Relaxed structures: MgScAlO4

One point defect at a time was put into MgScAlO4: Al vacancy; Al-on-Sc antisite. The perfect cell has 28 atoms. Its lattice was held, and the atoms relaxed.

A neutral Al vacancy in MgScAlO4 (R3m), 28-atom cell, spin-polarized, relaxed in PBE:
{"group": "R3m", "cell": {"a": 6.534, "c": 25.074}, "sites": [["Al", "9b", 0.0018, 0.5009, 0.7855], ["Mg", "3a", 0, 0, 0.2169], ["Mg", "9b", 0.0044, 0.5022, 0.2155], ["O", "3a", 0, 0, 0.1214], ["O", "3a", 0, 0, 0.2967], ["O", "3a", 0, 0, 0.7075], ["O", "3a", 0, 0, 0.8811], ["O", "9b", 0.0012, 0.5006, 0.8619], ["O", "9b", 0.0052, 0.5026, 0.7109], ["O", "9b", 0.006, 0.503, 0.2963], ["O", "9b", 0.0249, 0.5124, 0.1217], ["Sc", "3a", 0, 0, 0.999], ["Sc", "9b", 0.0005, 0.5002, 0.0054]]}

A neutral Al-on-Sc antisite in MgScAlO4 (R3m), 28-atom cell, relaxed in PBE:
{"group": "R3m", "cell": {"a": 6.534, "c": 25.074}, "sites": [["Al", "3a", 0, 0, 0.0039], ["Al", "3a", 0, 0, 0.7852], ["Al", "9b", 0.0035, 0.5017, 0.7862], ["Mg", "3a", 0, 0, 0.2168], ["Mg", "9b", 0.1681, 0.3363, 0.5522], ["O", "3a", 0, 0, 0.1252], ["O", "3a", 0, 0, 0.2987], ["O", "3a", 0, 0, 0.7106], ["O", "3a", 0, 0, 0.8595], ["O", "9b", 0.0026, 0.5013, 0.1175], ["O", "9b", 0.0261, 0.513, 0.7113], ["O", "9b", 0.1691, 0.3381, 0.1955], ["O", "9b", 0.1764, 0.3528, 0.6317], ["Sc", "9b", 0.0008, 0.5004, 0.006]]}
